Relaxed structures: Y8FeSb3Te4

In Y8FeSb3Te4, a fraction x of the Te atoms was replaced by Se. Every composition used one cell of 16 atoms with 4 of these sites, and the atoms and the lattice relaxed.

Y8FeSb3Te3Se (R-3m), relaxed in PBEsol (VASP):
{"group": "R-3m", "cell": {"a": 8.465, "c": 21.125}, "sites": [["Fe", "3a", 0, 0, 0], ["Sb", "9e", 0, 0.5, 0], ["Se", "3b", 0, 0, 0.5], ["Te", "9d", 0, 0.5, 0.5], ["Y", "6c", 0, 0, 0.253], ["Y", "18h", 0.0255, 0.5128, 0.7418]]}

Y8FeSb3Te2Se2 (C2/m), relaxed in PBEsol (VASP):
{"group": "C2/m", "cell": {"a": 14.584, "b": 8.373, "c": 8.473, "beta": 125.2}, "sites": [["Fe", "2a", 0, 0, 0], ["Sb", "2b", 0, 0.5, 0], ["Sb", "4e", 0.25, 0.25, 0], ["Se", "4f", 0.25, 0.25, 0.5], ["Te", "2c", 0, 0, 0.5], ["Te", "2d", 0, 0.5, 0.5], ["Y", "4i", 0.2291, 0, 0.237], ["Y", "4i", 0.2474, 0.5, 0.254], ["Y", "8j", 0.004, 0.2268, 0.2278]]}

Y8FeSb3TeSe3 (C2/m), relaxed in PBEsol (VASP):
{"group": "C2/m", "cell": {"a": 14.458, "b": 8.331, "c": 8.415, "beta": 125.06}, "sites": [["Fe", "2a", 0, 0, 0], ["Sb", "2b", 0, 0.5, 0], ["Sb", "4e", 0.25, 0.25, 0], ["Se", "2d", 0, 0.5, 0.5], ["Se", "4f", 0.25, 0.25, 0.5], ["Te", "2c", 0, 0, 0.5], ["Y", "4i", 0.2384, 0, 0.2466], ["Y", "4i", 0.2476, 0.5, 0.2548], ["Y", "8j", 0.0042, 0.2288, 0.2299]]}

Y8FeSb3Se4 (R-3m), relaxed in PBEsol (VASP):
{"group": "R-3m", "cell": {"a": 8.268, "c": 20.431}, "sites": [["Fe", "3a", 0, 0, 0], ["Sb", "9e", 0, 0.5, 0], ["Se", "3b", 0, 0, 0.5], ["Se", "9d", 0, 0.5, 0.5], ["Y", "6c", 0, 0, 0.2462], ["Y", "18h", 0.0292, 0.5146, 0.747]]}
